Relaxed structures: BaAg2SiO3Se

Biaxial strain was applied to BaAg2SiO3Se in the (100) plane. Positive strain is tensile. Indices refer to the conventional cell of the ordered crystal (Cmm2). The atoms and the rest of the lattice relaxed, so that the only stress is the imposed one.

BaAg2SiO3Se (Cmm2), -2% biaxial strain in the (100) plane, relaxed in HSE06:
{"group": "Cmm2", "cell": {"a": 8.102, "b": 9.174, "c": 7.706}, "sites": [["Ag", "4c", 0.25, 0.25, 0.0747], ["Ag", "4c", 0.25, 0.25, 0.4639], ["Ba", "2a", 0, 0, 0.2669], ["Ba", "2b", 0, 0.5, 0.7093], ["O", "4d", 0.1657, 0, 0.5864], ["O", "4d", 0.1732, 0.5, 0.1738], ["O", "4e", 0, 0.3523, 0.41], ["Se", "4e", 0, 0.1942, 0.883], ["Si", "2a", 0, 0, 0.7015], ["Si", "2b", 0, 0.5, 0.2814]]}

BaAg2SiO3Se (Cmm2), -2% biaxial strain in the (100) plane, relaxed in PBEsol:
{"group": "Cmm2", "cell": {"a": 7.995, "b": 9.225, "c": 7.42}, "sites": [["Ag", "4c", 0.25, 0.25, 0.081], ["Ag", "4c", 0.25, 0.25, 0.462], ["Ba", "2a", 0, 0, 0.2629], ["Ba", "2b", 0, 0.5, 0.7241], ["O", "4d", 0.1704, 0, 0.5837], ["O", "4d", 0.1743, 0.5, 0.1623], ["O", "4e", 0, 0.3523, 0.4135], ["Se", "4e", 0, 0.1956, 0.8851], ["Si", "2a", 0, 0, 0.7024], ["Si", "2b", 0, 0.5, 0.2781]]}

BaAg2SiO3Se (Cmm2), -2% biaxial strain in the (100) plane, relaxed in r2SCAN:
{"group": "Cmm2", "cell": {"a": 8.035, "b": 9.338, "c": 7.469}, "sites": [["Ag", "4c", 0.25, 0.25, 0.0839], ["Ag", "4c", 0.25, 0.25, 0.4659], ["Ba", "2a", 0, 0, 0.2619], ["Ba", "2b", 0, 0.5, 0.7257], ["O", "4d", 0.1682, 0, 0.5831], ["O", "4d", 0.1721, 0.5, 0.1624], ["O", "4e", 0, 0.3547, 0.4112], ["Se", "4e", 0, 0.1935, 0.8813], ["Si", "2a", 0, 0, 0.7007], ["Si", "2b", 0, 0.5, 0.2784]]}

BaAg2SiO3Se (Cmm2), -1% biaxial strain in the (100) plane, relaxed in HSE06:
{"group": "Cmm2", "cell": {"a": 8.024, "b": 9.268, "c": 7.785}, "sites": [["Ag", "4c", 0.25, 0.25, 0.0746], ["Ag", "4c", 0.25, 0.25, 0.4617], ["Ba", "2a", 0, 0, 0.2678], ["Ba", "2b", 0, 0.5, 0.7089], ["O", "4d", 0.1669, 0, 0.5868], ["O", "4d", 0.1745, 0.5, 0.1762], ["O", "4e", 0, 0.3539, 0.411], ["Se", "4e", 0, 0.1935, 0.8803], ["Si", "2a", 0, 0, 0.7012], ["Si", "2b", 0, 0.5, 0.2832]]}

BaAg2SiO3Se (Cmm2), -1% biaxial strain in the (100) plane, relaxed in PBEsol:
{"group": "Cmm2", "cell": {"a": 7.918, "b": 9.319, "c": 7.496}, "sites": [["Ag", "4c", 0.25, 0.25, 0.0813], ["Ag", "4c", 0.25, 0.25, 0.4591], ["Ba", "2a", 0, 0, 0.2636], ["Ba", "2b", 0, 0.5, 0.724], ["O", "4d", 0.1716, 0, 0.5839], ["O", "4d", 0.1755, 0.5, 0.1648], ["O", "4e", 0, 0.3539, 0.4146], ["Se", "4e", 0, 0.1949, 0.8827], ["Si", "2a", 0, 0, 0.702], ["Si", "2b", 0, 0.5, 0.2799]]}

BaAg2SiO3Se (Cmm2), -1% biaxial strain in the (100) plane, relaxed in r2SCAN:
{"group": "Cmm2", "cell": {"a": 7.958, "b": 9.433, "c": 7.546}, "sites": [["Ag", "4c", 0.25, 0.25, 0.084], ["Ag", "4c", 0.25, 0.25, 0.4631], ["Ba", "2a", 0, 0, 0.2627], ["Ba", "2b", 0, 0.5, 0.7255], ["O", "4d", 0.1694, 0, 0.5834], ["O", "4d", 0.1734, 0.5, 0.1651], ["O", "4e", 0, 0.3563, 0.4123], ["Se", "4e", 0, 0.1927, 0.879], ["Si", "2a", 0, 0, 0.7003], ["Si", "2b", 0, 0.5, 0.2802]]}

BaAg2SiO3Se (Cmm2), +1% biaxial strain in the (100) plane, relaxed in HSE06:
{"group": "Cmm2", "cell": {"a": 7.887, "b": 9.455, "c": 7.942}, "sites": [["Ag", "4c", 0.25, 0.25, 0.0733], ["Ag", "4c", 0.25, 0.25, 0.4574], ["Ba", "2a", 0, 0, 0.271], ["Ba", "2b", 0, 0.5, 0.7078], ["O", "4d", 0.1691, 0, 0.5881], ["O", "4d", 0.1767, 0.5, 0.1809], ["O", "4e", 0, 0.3568, 0.4127], ["Se", "4e", 0, 0.1923, 0.8756], ["Si", "2a", 0, 0, 0.701], ["Si", "2b", 0, 0.5, 0.2866]]}

BaAg2SiO3Se (Cmm2), +1% biaxial strain in the (100) plane, relaxed in PBEsol:
{"group": "Cmm2", "cell": {"a": 7.78, "b": 9.507, "c": 7.647}, "sites": [["Ag", "4c", 0.25, 0.25, 0.0812], ["Ag", "4c", 0.25, 0.25, 0.4535], ["Ba", "2a", 0, 0, 0.2665], ["Ba", "2b", 0, 0.5, 0.7233], ["O", "4d", 0.1737, 0, 0.585], ["O", "4d", 0.1777, 0.5, 0.1695], ["O", "4e", 0, 0.3567, 0.4161], ["Se", "4e", 0, 0.1936, 0.8785], ["Si", "2a", 0, 0, 0.702], ["Si", "2b", 0, 0.5, 0.2831]]}

BaAg2SiO3Se (Cmm2), +1% biaxial strain in the (100) plane, relaxed in r2SCAN:
{"group": "Cmm2", "cell": {"a": 7.822, "b": 9.623, "c": 7.698}, "sites": [["Ag", "4c", 0.25, 0.25, 0.0834], ["Ag", "4c", 0.25, 0.25, 0.4575], ["Ba", "2a", 0, 0, 0.2654], ["Ba", "2b", 0, 0.5, 0.7245], ["O", "4d", 0.1715, 0, 0.5845], ["O", "4d", 0.1756, 0.5, 0.1701], ["O", "4e", 0, 0.359, 0.4139], ["Se", "4e", 0, 0.1913, 0.875], ["Si", "2a", 0, 0, 0.7001], ["Si", "2b", 0, 0.5, 0.2836]]}

BaAg2SiO3Se (Cmm2), +2% biaxial strain in the (100) plane, relaxed in HSE06:
{"group": "Cmm2", "cell": {"a": 7.826, "b": 9.549, "c": 8.02}, "sites": [["Ag", "4c", 0.25, 0.25, 0.0723], ["Ag", "4c", 0.25, 0.25, 0.4553], ["Ba", "2a", 0, 0, 0.2732], ["Ba", "2b", 0, 0.5, 0.7071], ["O", "4d", 0.1701, 0, 0.5888], ["O", "4d", 0.1777, 0.5, 0.1832], ["O", "4e", 0, 0.3581, 0.4134], ["Se", "4e", 0, 0.1916, 0.8733], ["Si", "2a", 0, 0, 0.701], ["Si", "2b", 0, 0.5, 0.2882]]}

BaAg2SiO3Se (Cmm2), +2% biaxial strain in the (100) plane, relaxed in PBEsol:
{"group": "Cmm2", "cell": {"a": 7.718, "b": 9.602, "c": 7.723}, "sites": [["Ag", "4c", 0.25, 0.25, 0.0809], ["Ag", "4c", 0.25, 0.25, 0.4507], ["Ba", "2a", 0, 0, 0.2686], ["Ba", "2b", 0, 0.5, 0.7227], ["O", "4d", 0.1746, 0, 0.5857], ["O", "4d", 0.1787, 0.5, 0.1716], ["O", "4e", 0, 0.358, 0.4166], ["Se", "4e", 0, 0.1929, 0.8767], ["Si", "2a", 0, 0, 0.7022], ["Si", "2b", 0, 0.5, 0.2844]]}

BaAg2SiO3Se (Cmm2), +2% biaxial strain in the (100) plane, relaxed in r2SCAN:
{"group": "Cmm2", "cell": {"a": 7.761, "b": 9.719, "c": 7.774}, "sites": [["Ag", "4c", 0.25, 0.25, 0.0829], ["Ag", "4c", 0.25, 0.25, 0.4547], ["Ba", "2a", 0, 0, 0.2674], ["Ba", "2b", 0, 0.5, 0.7237], ["O", "4d", 0.1724, 0, 0.5852], ["O", "4d", 0.1766, 0.5, 0.1725], ["O", "4e", 0, 0.3603, 0.4144], ["Se", "4e", 0, 0.1905, 0.8733], ["Si", "2a", 0, 0, 0.7002], ["Si", "2b", 0, 0.5, 0.285]]}

BaAg2SiO3Se (Cmm2), +2% biaxial strain in the (100) plane, other dimensions held, relaxed in HSE06:
{"group": "Cmm2", "cell": {"a": 7.953, "b": 9.549, "c": 8.02}, "sites": [["Ag", "4c", 0.25, 0.25, 0.0693], ["Ag", "4c", 0.25, 0.25, 0.4536], ["Ba", "2a", 0, 0, 0.2717], ["Ba", "2b", 0, 0.5, 0.7048], ["O", "4d", 0.1679, 0, 0.5898], ["O", "4d", 0.1763, 0.5, 0.1854], ["O", "4e", 0, 0.3576, 0.414], ["Se", "4e", 0, 0.1915, 0.8758], ["Si", "2a", 0, 0, 0.7013], ["Si", "2b", 0, 0.5, 0.2888]]}

BaAg2SiO3Se (Cmm2), +2% biaxial strain in the (100) plane, other dimensions held, relaxed in PBEsol:
{"group": "Cmm2", "cell": {"a": 7.846, "b": 9.602, "c": 7.723}, "sites": [["Ag", "4c", 0.25, 0.25, 0.0782], ["Ag", "4c", 0.25, 0.25, 0.4489], ["Ba", "2a", 0, 0, 0.2675], ["Ba", "2b", 0, 0.5, 0.7195], ["O", "4d", 0.1723, 0, 0.5869], ["O", "4d", 0.1776, 0.5, 0.1741], ["O", "4e", 0, 0.3573, 0.4166], ["Se", "4e", 0, 0.1929, 0.8794], ["Si", "2a", 0, 0, 0.7027], ["Si", "2b", 0, 0.5, 0.2846]]}

BaAg2SiO3Se (Cmm2), +2% biaxial strain in the (100) plane, other dimensions held, relaxed in r2SCAN:
{"group": "Cmm2", "cell": {"a": 7.887, "b": 9.719, "c": 7.774}, "sites": [["Ag", "4c", 0.25, 0.25, 0.0803], ["Ag", "4c", 0.25, 0.25, 0.453], ["Ba", "2a", 0, 0, 0.2664], ["Ba", "2b", 0, 0.5, 0.7208], ["O", "4d", 0.1702, 0, 0.5861], ["O", "4d", 0.1754, 0.5, 0.1748], ["O", "4e", 0, 0.3597, 0.4147], ["Se", "4e", 0, 0.1905, 0.8757], ["Si", "2a", 0, 0, 0.7006], ["Si", "2b", 0, 0.5, 0.2854]]}
